Relaxed structures: TaNbW2

The Nb and W atoms of TaNbW2 were arranged in different patterns on the sites that they share. All patterns used one cell of 8 atoms with 6 of these sites, and the atoms and the lattice relaxed.

TaNbW2 (Pm), relaxed in PBE (Quantum ESPRESSO):
{"group": "Pm", "cell": {"a": 2.812, "b": 4.567, "c": 5.375, "beta": 100.34}, "sites": [["Nb", "1a", 0.7457, 0, 0.752], ["Ta", "1b", 0.0008, 0.5, 0.4978], ["W", "1a", 0.254, 0, 0.2468], ["W", "1b", 0.4995, 0.5, 0.0034]]}
